Relaxed structures: CSiO4

In CSiO4 at 8 GPa, every Si atom was replaced by Ti or Sn. Each began in the structure of CSiO4, and the atoms and the lattice relaxed at 8 GPa within its symmetry.

CTiO4 (R-3m), at 8 GPa, relaxed in PBE (VASP):
{"group": "R-3m", "cell": {"a": 4.764, "c": 27.81}, "sites": [["C", "6c", 0, 0, 0.3177], ["O", "6c", 0, 0, 0.2699], ["O", "9d", 0, 0.5, 0.5], ["O", "9e", 0, 0.5, 0], ["Ti", "6c", 0, 0, 0.2044]]}

CSnO4 (R-3m), at 8 GPa, relaxed in PBE (VASP):
{"group": "R-3m", "cell": {"a": 4.63, "c": 30.9}, "sites": [["C", "6c", 0, 0, 0.3191], ["O", "6c", 0, 0, 0.2753], ["O", "9d", 0, 0.5, 0.5], ["O", "9e", 0, 0.5, 0], ["Sn", "6c", 0, 0, 0.2124]]}
